Relaxed structures: C4H10N2O4

Hydrostatic pressure was applied to C4H10N2O4. The atoms and the lattice relaxed at each pressure.

C4H10N2O4 (P212121), relaxed in r2SCAN+D3(BJ) (our DFT code):
{"group": "P2_12_12_1", "cell": {"a": 5.561, "b": 9.622, "c": 11.56}, "sites": [["C", "4a", 0.0178, 0.0009, 0.2793], ["C", "4a", 0.1333, 0.4437, 0.4663], ["C", "4a", 0.1882, 0.5251, 0.869], ["C", "4a", 0.2092, 0.5621, 0.2717], ["H", "4a", 0.0388, 0.1546, 0.4018], ["H", "4a", 0.0419, 0.4655, 0.9079], ["H", "4a", 0.0503, 0.7257, 0.8906], ["H", "4a", 0.0873, 0.1351, 0.7122], ["H", "4a", 0.1578, 0.4244, 0.703], ["H", "4a", 0.1608, 0.7001, 0.562], ["H", "4a", 0.1685, 0.6663, 0.3033], ["H", "4a", 0.1708, 0.1694, 0.0712], ["H", "4a", 0.1845, 0.7027, 0.7611], ["H", "4a", 0.2387, 0.9735, 0.9098], ["N", "4a", 0.0804, 0.6557, 0.8239], ["N", "4a", 0.1099, 0.0651, 0.3709], ["O", "4a", 0.017, 0.547, 0.5051], ["O", "4a", 0.1104, 0.8956, 0.2355], ["O", "4a", 0.1252, 0.3235, 0.506], ["O", "4a", 0.2087, 0.7764, 0.6126]]}

C4H10N2O4 (P212121), relaxed in rVV10 (our DFT code):
{"group": "P2_12_12_1", "cell": {"a": 5.666, "b": 9.588, "c": 11.631}, "sites": [["C", "4a", 0.0207, 0.9984, 0.2821], ["C", "4a", 0.1327, 0.4442, 0.4642], ["C", "4a", 0.1921, 0.5238, 0.8665], ["C", "4a", 0.2037, 0.5614, 0.2679], ["H", "4a", 0.0474, 0.1535, 0.4055], ["H", "4a", 0.0493, 0.7256, 0.8904], ["H", "4a", 0.05, 0.4605, 0.9046], ["H", "4a", 0.0886, 0.1331, 0.7117], ["H", "4a", 0.1556, 0.702, 0.5614], ["H", "4a", 0.1633, 0.6674, 0.2981], ["H", "4a", 0.1653, 0.4259, 0.6989], ["H", "4a", 0.1724, 0.1677, 0.0728], ["H", "4a", 0.177, 0.7045, 0.7587], ["H", "4a", 0.2359, 0.9781, 0.9122], ["N", "4a", 0.0787, 0.6552, 0.823], ["N", "4a", 0.1131, 0.0616, 0.3743], ["O", "4a", 0.017, 0.5489, 0.5037], ["O", "4a", 0.1122, 0.8922, 0.2368], ["O", "4a", 0.125, 0.3225, 0.5046], ["O", "4a", 0.2027, 0.7793, 0.6129]]}

C4H10N2O4 (P212121), relaxed in r2SCAN+rVV10 (our DFT code):
{"group": "P2_12_12_1", "cell": {"a": 5.546, "b": 9.618, "c": 11.526}, "sites": [["C", "4a", 0.0164, 0.002, 0.2787], ["C", "4a", 0.1346, 0.4435, 0.467], ["C", "4a", 0.1862, 0.5249, 0.8696], ["C", "4a", 0.2112, 0.5633, 0.2726], ["H", "4a", 0.0387, 0.1564, 0.4012], ["H", "4a", 0.0387, 0.4658, 0.9091], ["H", "4a", 0.0485, 0.7259, 0.8903], ["H", "4a", 0.0883, 0.1349, 0.7132], ["H", "4a", 0.1553, 0.4228, 0.7036], ["H", "4a", 0.1623, 0.6999, 0.5617], ["H", "4a", 0.1692, 0.1689, 0.0703], ["H", "4a", 0.1702, 0.6676, 0.3048], ["H", "4a", 0.1856, 0.7022, 0.7609], ["H", "4a", 0.2386, 0.9724, 0.9093], ["N", "4a", 0.0796, 0.6555, 0.8236], ["N", "4a", 0.1095, 0.0665, 0.3703], ["O", "4a", 0.0179, 0.5466, 0.5064], ["O", "4a", 0.1084, 0.8962, 0.235], ["O", "4a", 0.1263, 0.3229, 0.5063], ["O", "4a", 0.2103, 0.7767, 0.6122]]}

C4H10N2O4 (P212121), relaxed in SCAN+rVV10 (VASP):
{"group": "P2_12_12_1", "cell": {"a": 5.518, "b": 9.51, "c": 11.492}, "sites": [["C", "4a", 0.0166, 0.0029, 0.279], ["C", "4a", 0.1334, 0.4448, 0.4661], ["C", "4a", 0.1864, 0.5236, 0.8695], ["C", "4a", 0.2109, 0.565, 0.2719], ["H", "4a", 0.0388, 0.4634, 0.9091], ["H", "4a", 0.0408, 0.1568, 0.4035], ["H", "4a", 0.048, 0.7269, 0.8908], ["H", "4a", 0.0919, 0.1344, 0.712], ["H", "4a", 0.1544, 0.4216, 0.7028], ["H", "4a", 0.158, 0.6981, 0.5629], ["H", "4a", 0.1676, 0.1695, 0.0712], ["H", "4a", 0.1697, 0.6708, 0.3035], ["H", "4a", 0.1831, 0.7028, 0.7598], ["H", "4a", 0.2375, 0.9751, 0.9105], ["N", "4a", 0.0786, 0.6555, 0.8238], ["N", "4a", 0.1099, 0.0655, 0.3717], ["O", "4a", 0.015, 0.5494, 0.5054], ["O", "4a", 0.1097, 0.8964, 0.2334], ["O", "4a", 0.1243, 0.3231, 0.5065], ["O", "4a", 0.2121, 0.7749, 0.6137]]}

C4H10N2O4 (P212121), relaxed in HSE06+D3(BJ) (our DFT code):
{"group": "P2_12_12_1", "cell": {"a": 5.624, "b": 9.562, "c": 11.659}, "sites": [["C", "4a", 0.0247, 0.9963, 0.2822], ["C", "4a", 0.1255, 0.4449, 0.4624], ["C", "4a", 0.198, 0.525, 0.8659], ["C", "4a", 0.1994, 0.5582, 0.2674], ["H", "4a", 0.0436, 0.1491, 0.4047], ["H", "4a", 0.0574, 0.7242, 0.8927], ["H", "4a", 0.0582, 0.4607, 0.904], ["H", "4a", 0.0853, 0.1334, 0.7071], ["H", "4a", 0.1498, 0.6999, 0.5633], ["H", "4a", 0.1594, 0.6642, 0.2962], ["H", "4a", 0.1693, 0.4301, 0.6991], ["H", "4a", 0.1765, 0.7043, 0.761], ["H", "4a", 0.1803, 0.1709, 0.0753], ["H", "4a", 0.2374, 0.9797, 0.9129], ["N", "4a", 0.0828, 0.6549, 0.8257], ["N", "4a", 0.1134, 0.0591, 0.374], ["O", "4a", 0.0107, 0.5491, 0.4992], ["O", "4a", 0.1178, 0.3252, 0.5029], ["O", "4a", 0.1182, 0.8927, 0.2374], ["O", "4a", 0.1989, 0.7746, 0.6148]]}

C4H10N2O4 (P212121), relaxed in LDA (CP2K):
{"group": "P2_12_12_1", "cell": {"a": 5.543, "b": 9.193, "c": 11.326}, "sites": [["C", "4a", 0.0254, 0.0005, 0.2852], ["C", "4a", 0.1295, 0.4479, 0.4599], ["C", "4a", 0.1927, 0.5202, 0.8627], ["C", "4a", 0.2006, 0.5663, 0.2626], ["H", "4a", 0.0482, 0.7282, 0.8909], ["H", "4a", 0.0511, 0.4504, 0.9026], ["H", "4a", 0.0658, 0.1587, 0.4141], ["H", "4a", 0.1032, 0.1301, 0.7111], ["H", "4a", 0.1495, 0.6985, 0.5621], ["H", "4a", 0.1588, 0.6787, 0.2911], ["H", "4a", 0.1651, 0.166, 0.0765], ["H", "4a", 0.1675, 0.4206, 0.6905], ["H", "4a", 0.1684, 0.7067, 0.7504], ["H", "4a", 0.2217, 0.9864, 0.9178], ["N", "4a", 0.0751, 0.6538, 0.8209], ["N", "4a", 0.1226, 0.0596, 0.3804], ["O", "4a", 0.0128, 0.5572, 0.5007], ["O", "4a", 0.1159, 0.8926, 0.2336], ["O", "4a", 0.1173, 0.3227, 0.5027], ["O", "4a", 0.2034, 0.7779, 0.6166]]}

C4H10N2O4 (P212121), at 2 GPa, relaxed in r2SCAN+D3(BJ) (our DFT code):
{"group": "P2_12_12_1", "cell": {"a": 5.447, "b": 9.544, "c": 11.192}, "sites": [["C", "4a", 0.0123, 0.0054, 0.2784], ["C", "4a", 0.1463, 0.4421, 0.4705], ["C", "4a", 0.1746, 0.5245, 0.8702], ["C", "4a", 0.2178, 0.5679, 0.2741], ["H", "4a", 0.0219, 0.4675, 0.9106], ["H", "4a", 0.037, 0.727, 0.8861], ["H", "4a", 0.0481, 0.164, 0.4007], ["H", "4a", 0.0963, 0.1346, 0.7208], ["H", "4a", 0.1489, 0.4147, 0.7031], ["H", "4a", 0.1588, 0.165, 0.0631], ["H", "4a", 0.1734, 0.7011, 0.5576], ["H", "4a", 0.174, 0.671, 0.3105], ["H", "4a", 0.1865, 0.7008, 0.7561], ["H", "4a", 0.2311, 0.9689, 0.9084], ["N", "4a", 0.073, 0.655, 0.8188], ["N", "4a", 0.1142, 0.0717, 0.3696], ["O", "4a", 0.03, 0.5452, 0.514], ["O", "4a", 0.0989, 0.8955, 0.2356], ["O", "4a", 0.1356, 0.3198, 0.5087], ["O", "4a", 0.2165, 0.7822, 0.6064]]}

C4H10N2O4 (P212121), at 2 GPa, relaxed in rVV10 (our DFT code):
{"group": "P2_12_12_1", "cell": {"a": 5.546, "b": 9.51, "c": 11.311}, "sites": [["C", "4a", 0.0146, 0.0022, 0.2814], ["C", "4a", 0.1449, 0.443, 0.4679], ["C", "4a", 0.1789, 0.5234, 0.8677], ["C", "4a", 0.2127, 0.5666, 0.2701], ["H", "4a", 0.0302, 0.4627, 0.907], ["H", "4a", 0.0374, 0.7275, 0.8866], ["H", "4a", 0.054, 0.1612, 0.4049], ["H", "4a", 0.0974, 0.134, 0.7193], ["H", "4a", 0.1554, 0.4173, 0.699], ["H", "4a", 0.1597, 0.1638, 0.0666], ["H", "4a", 0.1673, 0.703, 0.5581], ["H", "4a", 0.1691, 0.6717, 0.3042], ["H", "4a", 0.1797, 0.7036, 0.7546], ["H", "4a", 0.2301, 0.9747, 0.9111], ["N", "4a", 0.072, 0.6555, 0.8187], ["N", "4a", 0.1154, 0.0668, 0.3737], ["O", "4a", 0.0287, 0.5477, 0.5113], ["O", "4a", 0.1011, 0.8918, 0.2368], ["O", "4a", 0.1351, 0.3195, 0.5073], ["O", "4a", 0.2115, 0.7842, 0.6083]]}

C4H10N2O4 (P212121), at 2 GPa, relaxed in r2SCAN+rVV10 (our DFT code):
{"group": "P2_12_12_1", "cell": {"a": 5.436, "b": 9.551, "c": 11.152}, "sites": [["C", "4a", 0.0112, 0.0066, 0.2776], ["C", "4a", 0.1479, 0.4418, 0.4714], ["C", "4a", 0.1726, 0.5243, 0.8709], ["C", "4a", 0.2194, 0.5691, 0.2752], ["H", "4a", 0.0187, 0.4681, 0.9117], ["H", "4a", 0.0355, 0.727, 0.8856], ["H", "4a", 0.048, 0.1656, 0.4001], ["H", "4a", 0.0967, 0.1342, 0.722], ["H", "4a", 0.1469, 0.413, 0.7038], ["H", "4a", 0.157, 0.1645, 0.0617], ["H", "4a", 0.1754, 0.6719, 0.3123], ["H", "4a", 0.1758, 0.7009, 0.5571], ["H", "4a", 0.1881, 0.7, 0.7557], ["H", "4a", 0.2306, 0.9676, 0.9077], ["N", "4a", 0.0726, 0.6547, 0.8183], ["N", "4a", 0.1141, 0.0732, 0.3689], ["O", "4a", 0.0315, 0.5447, 0.5158], ["O", "4a", 0.0972, 0.8963, 0.2351], ["O", "4a", 0.1371, 0.3193, 0.5094], ["O", "4a", 0.2184, 0.7827, 0.6055]]}

C4H10N2O4 (P212121), at 2 GPa, relaxed in HSE06+D3(BJ) (our DFT code):
{"group": "P2_12_12_1", "cell": {"a": 5.498, "b": 9.452, "c": 11.349}, "sites": [["C", "4a", 0.0171, 0.0001, 0.2825], ["C", "4a", 0.1364, 0.4443, 0.465], ["C", "4a", 0.1841, 0.5242, 0.8668], ["C", "4a", 0.2104, 0.5636, 0.2684], ["H", "4a", 0.0386, 0.4618, 0.9065], ["H", "4a", 0.0441, 0.7264, 0.8901], ["H", "4a", 0.0496, 0.1575, 0.405], ["H", "4a", 0.097, 0.1344, 0.7135], ["H", "4a", 0.1565, 0.4222, 0.6983], ["H", "4a", 0.1586, 0.7008, 0.5606], ["H", "4a", 0.1675, 0.6694, 0.3004], ["H", "4a", 0.1687, 0.1675, 0.0709], ["H", "4a", 0.1761, 0.7041, 0.7572], ["H", "4a", 0.2329, 0.9767, 0.9128], ["N", "4a", 0.0739, 0.6554, 0.822], ["N", "4a", 0.1145, 0.0644, 0.3743], ["O", "4a", 0.0199, 0.5489, 0.505], ["O", "4a", 0.1056, 0.892, 0.238], ["O", "4a", 0.1263, 0.3226, 0.505], ["O", "4a", 0.2055, 0.7791, 0.6115]]}

C4H10N2O4 (P212121), at 2 GPa, relaxed in LDA (CP2K):
{"group": "P2_12_12_1", "cell": {"a": 5.446, "b": 9.137, "c": 11.11}, "sites": [["C", "4a", 0.0188, 0.0024, 0.285], ["C", "4a", 0.1398, 0.4476, 0.4622], ["C", "4a", 0.1812, 0.5199, 0.8634], ["C", "4a", 0.2094, 0.5697, 0.2636], ["H", "4a", 0.0344, 0.4515, 0.904], ["H", "4a", 0.0387, 0.7296, 0.8893], ["H", "4a", 0.0696, 0.163, 0.4143], ["H", "4a", 0.1124, 0.132, 0.7155], ["H", "4a", 0.1546, 0.1631, 0.0736], ["H", "4a", 0.1575, 0.4151, 0.69], ["H", "4a", 0.1576, 0.6997, 0.5607], ["H", "4a", 0.1647, 0.6817, 0.2944], ["H", "4a", 0.1696, 0.7071, 0.7482], ["H", "4a", 0.2185, 0.9855, 0.917], ["N", "4a", 0.0687, 0.6545, 0.8184], ["N", "4a", 0.1227, 0.0621, 0.3804], ["O", "4a", 0.0214, 0.5569, 0.5053], ["O", "4a", 0.1051, 0.8914, 0.2333], ["O", "4a", 0.1269, 0.3215, 0.505], ["O", "4a", 0.2103, 0.7818, 0.6147]]}

C4H10N2O4 (P212121), at 4 GPa, relaxed in r2SCAN+D3(BJ) (our DFT code):
{"group": "P2_12_12_1", "cell": {"a": 5.353, "b": 9.507, "c": 10.903}, "sites": [["C", "4a", 0.0087, 0.0094, 0.2767], ["C", "4a", 0.1566, 0.4406, 0.4745], ["C", "4a", 0.1638, 0.5241, 0.8718], ["C", "4a", 0.2239, 0.5727, 0.2775], ["H", "4a", 0.0054, 0.4697, 0.9131], ["H", "4a", 0.0278, 0.7274, 0.8823], ["H", "4a", 0.0556, 0.1713, 0.3985], ["H", "4a", 0.1024, 0.1338, 0.7278], ["H", "4a", 0.1427, 0.4062, 0.7047], ["H", "4a", 0.1499, 0.1624, 0.0549], ["H", "4a", 0.1773, 0.674, 0.3183], ["H", "4a", 0.1845, 0.7009, 0.5539], ["H", "4a", 0.1899, 0.6981, 0.7522], ["H", "4a", 0.2243, 0.9646, 0.9063], ["N", "4a", 0.0683, 0.654, 0.8146], ["N", "4a", 0.1188, 0.0776, 0.3672], ["O", "4a", 0.0408, 0.5433, 0.5222], ["O", "4a", 0.0901, 0.8958, 0.2358], ["O", "4a", 0.1435, 0.3171, 0.5113], ["O", "4a", 0.2225, 0.7862, 0.6001]]}

C4H10N2O4 (P212121), at 4 GPa, relaxed in rVV10 (our DFT code):
{"group": "P2_12_12_1", "cell": {"a": 5.443, "b": 9.478, "c": 11.043}, "sites": [["C", "4a", 0.0105, 0.0058, 0.2799], ["C", "4a", 0.155, 0.4416, 0.4716], ["C", "4a", 0.168, 0.5234, 0.8691], ["C", "4a", 0.2192, 0.571, 0.2733], ["H", "4a", 0.0133, 0.4654, 0.9094], ["H", "4a", 0.0286, 0.7284, 0.883], ["H", "4a", 0.0603, 0.168, 0.4029], ["H", "4a", 0.1034, 0.1342, 0.7262], ["H", "4a", 0.1483, 0.4093, 0.7006], ["H", "4a", 0.1502, 0.1611, 0.0596], ["H", "4a", 0.1728, 0.6745, 0.3116], ["H", "4a", 0.1781, 0.7031, 0.5548], ["H", "4a", 0.1838, 0.7016, 0.7511], ["H", "4a", 0.2242, 0.9709, 0.9093], ["N", "4a", 0.0675, 0.6551, 0.8146], ["N", "4a", 0.1191, 0.0722, 0.3715], ["O", "4a", 0.0391, 0.5458, 0.5188], ["O", "4a", 0.0921, 0.8918, 0.237], ["O", "4a", 0.1429, 0.317, 0.5098], ["O", "4a", 0.2184, 0.7879, 0.603]]}

C4H10N2O4 (P212121), at 4 GPa, relaxed in r2SCAN+rVV10 (our DFT code):
{"group": "P2_12_12_1", "cell": {"a": 5.341, "b": 9.521, "c": 10.862}, "sites": [["C", "4a", 0.0076, 0.0107, 0.2758], ["C", "4a", 0.1583, 0.4403, 0.4756], ["C", "4a", 0.1618, 0.524, 0.8726], ["C", "4a", 0.2255, 0.5738, 0.2788], ["H", "4a", 0.002, 0.4705, 0.9143], ["H", "4a", 0.0263, 0.7273, 0.8816], ["H", "4a", 0.0555, 0.173, 0.3975], ["H", "4a", 0.1027, 0.1333, 0.7292], ["H", "4a", 0.1407, 0.4046, 0.7056], ["H", "4a", 0.1485, 0.1623, 0.053], ["H", "4a", 0.1788, 0.6748, 0.3205], ["H", "4a", 0.1871, 0.7004, 0.5533], ["H", "4a", 0.1915, 0.6971, 0.752], ["H", "4a", 0.2238, 0.9631, 0.9054], ["N", "4a", 0.0679, 0.6535, 0.814], ["N", "4a", 0.1189, 0.0792, 0.3661], ["O", "4a", 0.0424, 0.5425, 0.5241], ["O", "4a", 0.0884, 0.8966, 0.2354], ["O", "4a", 0.1448, 0.3166, 0.5119], ["O", "4a", 0.2239, 0.7865, 0.5988]]}

C4H10N2O4 (P212121), at 4 GPa, relaxed in HSE06+D3(BJ) (our DFT code):
{"group": "P2_12_12_1", "cell": {"a": 5.398, "b": 9.405, "c": 11.075}, "sites": [["C", "4a", 0.012, 0.0037, 0.2817], ["C", "4a", 0.1463, 0.4434, 0.4683], ["C", "4a", 0.1729, 0.5237, 0.8679], ["C", "4a", 0.218, 0.5682, 0.2706], ["H", "4a", 0.0218, 0.4638, 0.9088], ["H", "4a", 0.0345, 0.7274, 0.8869], ["H", "4a", 0.0561, 0.1644, 0.404], ["H", "4a", 0.1045, 0.1348, 0.7198], ["H", "4a", 0.148, 0.4147, 0.6988], ["H", "4a", 0.1584, 0.1645, 0.0652], ["H", "4a", 0.1686, 0.7014, 0.5578], ["H", "4a", 0.1724, 0.6728, 0.3062], ["H", "4a", 0.1787, 0.7026, 0.7537], ["H", "4a", 0.2275, 0.9733, 0.9116], ["N", "4a", 0.0683, 0.6551, 0.8183], ["N", "4a", 0.1172, 0.0694, 0.3732], ["O", "4a", 0.0297, 0.5478, 0.5117], ["O", "4a", 0.0957, 0.892, 0.2383], ["O", "4a", 0.1334, 0.3203, 0.5071], ["O", "4a", 0.2125, 0.7832, 0.6073]]}

C4H10N2O4 (P212121), at 4 GPa, relaxed in LDA (CP2K):
{"group": "P2_12_12_1", "cell": {"a": 5.368, "b": 9.096, "c": 10.917}, "sites": [["C", "4a", 0.0148, 0.0051, 0.2838], ["C", "4a", 0.1475, 0.447, 0.4649], ["C", "4a", 0.1728, 0.5194, 0.8647], ["C", "4a", 0.2152, 0.5734, 0.2658], ["H", "4a", 0.0212, 0.4528, 0.906], ["H", "4a", 0.0327, 0.7305, 0.8875], ["H", "4a", 0.0731, 0.167, 0.414], ["H", "4a", 0.1184, 0.1327, 0.7192], ["H", "4a", 0.145, 0.161, 0.0699], ["H", "4a", 0.1509, 0.4092, 0.6909], ["H", "4a", 0.1657, 0.7002, 0.5594], ["H", "4a", 0.1681, 0.6846, 0.2992], ["H", "4a", 0.1725, 0.7063, 0.7462], ["H", "4a", 0.215, 0.9839, 0.9155], ["N", "4a", 0.065, 0.6545, 0.8161], ["N", "4a", 0.1238, 0.065, 0.3795], ["O", "4a", 0.0288, 0.5561, 0.5106], ["O", "4a", 0.0979, 0.8916, 0.2323], ["O", "4a", 0.133, 0.3198, 0.507], ["O", "4a", 0.2179, 0.7846, 0.6126]]}

C4H10N2O4 (P212121), at 8 GPa, relaxed in r2SCAN+D3(BJ) (our DFT code):
{"group": "P2_12_12_1", "cell": {"a": 5.189, "b": 9.495, "c": 10.466}, "sites": [["C", "4a", 0.002, 0.0156, 0.2736], ["C", "4a", 0.1451, 0.5237, 0.8747], ["C", "4a", 0.1722, 0.4381, 0.4807], ["C", "4a", 0.2348, 0.5794, 0.2842], ["H", "4a", 0.0128, 0.7268, 0.8767], ["H", "4a", 0.0222, 0.9739, 0.582], ["H", "4a", 0.0674, 0.1836, 0.3912], ["H", "4a", 0.1149, 0.1319, 0.7382], ["H", "4a", 0.1311, 0.3934, 0.7092], ["H", "4a", 0.139, 0.1618, 0.0404], ["H", "4a", 0.1839, 0.6769, 0.3325], ["H", "4a", 0.1927, 0.692, 0.7467], ["H", "4a", 0.2034, 0.6974, 0.5483], ["H", "4a", 0.2139, 0.9564, 0.902], ["N", "4a", 0.0584, 0.6514, 0.8084], ["N", "4a", 0.1272, 0.088, 0.3605], ["O", "4a", 0.0557, 0.5394, 0.5342], ["O", "4a", 0.0735, 0.8959, 0.239], ["O", "4a", 0.1541, 0.3133, 0.5144], ["O", "4a", 0.2263, 0.7896, 0.5874]]}

C4H10N2O4 (P212121), at 8 GPa, relaxed in rVV10 (our DFT code):
{"group": "P2_12_12_1", "cell": {"a": 5.281, "b": 9.455, "c": 10.608}, "sites": [["C", "4a", 0.0036, 0.0134, 0.2755], ["C", "4a", 0.1502, 0.522, 0.8733], ["C", "4a", 0.1703, 0.4393, 0.4788], ["C", "4a", 0.23, 0.5793, 0.2812], ["H", "4a", 0.0135, 0.9689, 0.5842], ["H", "4a", 0.0141, 0.7273, 0.8777], ["H", "4a", 0.0694, 0.1808, 0.3958], ["H", "4a", 0.114, 0.1315, 0.7361], ["H", "4a", 0.1365, 0.3949, 0.7065], ["H", "4a", 0.1388, 0.1597, 0.0455], ["H", "4a", 0.1791, 0.6792, 0.327], ["H", "4a", 0.1889, 0.6947, 0.7464], ["H", "4a", 0.195, 0.6999, 0.5496], ["H", "4a", 0.2154, 0.9618, 0.9042], ["N", "4a", 0.0591, 0.6516, 0.8092], ["N", "4a", 0.1259, 0.0837, 0.3644], ["O", "4a", 0.0524, 0.5417, 0.5318], ["O", "4a", 0.0762, 0.8933, 0.2379], ["O", "4a", 0.1554, 0.3131, 0.5141], ["O", "4a", 0.2267, 0.791, 0.5924]]}

C4H10N2O4 (P212121), at 8 GPa, relaxed in r2SCAN+rVV10 (our DFT code):
{"group": "P2_12_12_1", "cell": {"a": 5.178, "b": 9.516, "c": 10.434}, "sites": [["C", "4a", 0.0008, 0.0162, 0.2733], ["C", "4a", 0.1427, 0.5239, 0.875], ["C", "4a", 0.1741, 0.4376, 0.4812], ["C", "4a", 0.2366, 0.5798, 0.2849], ["H", "4a", 0.0108, 0.7267, 0.8762], ["H", "4a", 0.0257, 0.9747, 0.5813], ["H", "4a", 0.0682, 0.1848, 0.3899], ["H", "4a", 0.1165, 0.1318, 0.7394], ["H", "4a", 0.1289, 0.3926, 0.7097], ["H", "4a", 0.1379, 0.162, 0.0388], ["H", "4a", 0.1855, 0.6769, 0.334], ["H", "4a", 0.1927, 0.6913, 0.7462], ["H", "4a", 0.2069, 0.6966, 0.5477], ["H", "4a", 0.2131, 0.9554, 0.9014], ["N", "4a", 0.057, 0.6512, 0.8078], ["N", "4a", 0.1279, 0.0892, 0.3594], ["O", "4a", 0.0575, 0.5386, 0.5353], ["O", "4a", 0.0711, 0.8959, 0.2397], ["O", "4a", 0.1555, 0.3129, 0.5146], ["O", "4a", 0.226, 0.7898, 0.5854]]}

C4H10N2O4 (P212121), at 8 GPa, relaxed in SCAN+rVV10 (VASP):
{"group": "P2_12_12_1", "cell": {"a": 5.167, "b": 9.44, "c": 10.448}, "sites": [["C", "4a", 0.0002, 0.018, 0.2736], ["C", "4a", 0.1445, 0.5218, 0.8753], ["C", "4a", 0.1709, 0.4401, 0.48], ["C", "4a", 0.2372, 0.5819, 0.2839], ["H", "4a", 0.0129, 0.7265, 0.8784], ["H", "4a", 0.023, 0.9712, 0.5808], ["H", "4a", 0.0691, 0.1848, 0.394], ["H", "4a", 0.1206, 0.1309, 0.7356], ["H", "4a", 0.1264, 0.3924, 0.7087], ["H", "4a", 0.1358, 0.1614, 0.042], ["H", "4a", 0.187, 0.6809, 0.3314], ["H", "4a", 0.19, 0.6916, 0.7464], ["H", "4a", 0.2, 0.6966, 0.5509], ["H", "4a", 0.2143, 0.9583, 0.9023], ["N", "4a", 0.0567, 0.6504, 0.8095], ["N", "4a", 0.1256, 0.088, 0.3622], ["O", "4a", 0.0535, 0.5421, 0.5343], ["O", "4a", 0.073, 0.8978, 0.2365], ["O", "4a", 0.1502, 0.3144, 0.514], ["O", "4a", 0.2311, 0.7889, 0.5907]]}

C4H10N2O4 (P212121), at 8 GPa, relaxed in HSE06+D3(BJ) (our DFT code):
{"group": "P2_12_12_1", "cell": {"a": 5.227, "b": 9.399, "c": 10.601}, "sites": [["C", "4a", 0.0046, 0.0117, 0.2782], ["C", "4a", 0.1541, 0.5226, 0.8717], ["C", "4a", 0.1628, 0.4413, 0.4758], ["C", "4a", 0.2296, 0.5768, 0.2779], ["H", "4a", 0.0072, 0.9681, 0.5852], ["H", "4a", 0.0196, 0.7269, 0.8811], ["H", "4a", 0.0676, 0.1778, 0.3983], ["H", "4a", 0.1157, 0.1329, 0.731], ["H", "4a", 0.135, 0.3995, 0.7037], ["H", "4a", 0.1442, 0.1613, 0.0507], ["H", "4a", 0.1788, 0.6775, 0.3216], ["H", "4a", 0.1852, 0.6961, 0.7481], ["H", "4a", 0.1877, 0.7003, 0.5521], ["H", "4a", 0.2171, 0.9642, 0.9069], ["N", "4a", 0.0599, 0.6522, 0.8119], ["N", "4a", 0.1245, 0.0811, 0.3673], ["O", "4a", 0.0467, 0.5441, 0.5262], ["O", "4a", 0.0789, 0.894, 0.2396], ["O", "4a", 0.1447, 0.3167, 0.5113], ["O", "4a", 0.223, 0.7886, 0.5965]]}

C4H10N2O4 (P212121), at 8 GPa, relaxed in LDA (CP2K):
{"group": "P2_12_12_1", "cell": {"a": 5.23, "b": 9.07, "c": 10.569}, "sites": [["C", "4a", 0.0086, 0.01, 0.2805], ["C", "4a", 0.1572, 0.5192, 0.8674], ["C", "4a", 0.1626, 0.4449, 0.4708], ["C", "4a", 0.2247, 0.5796, 0.2713], ["H", "4a", 0.0033, 0.9566, 0.5901], ["H", "4a", 0.0222, 0.7313, 0.8835], ["H", "4a", 0.081, 0.1748, 0.411], ["H", "4a", 0.1284, 0.1337, 0.7268], ["H", "4a", 0.1305, 0.1574, 0.06], ["H", "4a", 0.1407, 0.3984, 0.6944], ["H", "4a", 0.1734, 0.6881, 0.3107], ["H", "4a", 0.1791, 0.7033, 0.7423], ["H", "4a", 0.1814, 0.7004, 0.5553], ["H", "4a", 0.2072, 0.9794, 0.9112], ["N", "4a", 0.0591, 0.6537, 0.8111], ["N", "4a", 0.1281, 0.0717, 0.3755], ["O", "4a", 0.0435, 0.5526, 0.5219], ["O", "4a", 0.0845, 0.8916, 0.231], ["O", "4a", 0.1455, 0.3162, 0.5108], ["O", "4a", 0.2298, 0.7896, 0.6056]]}
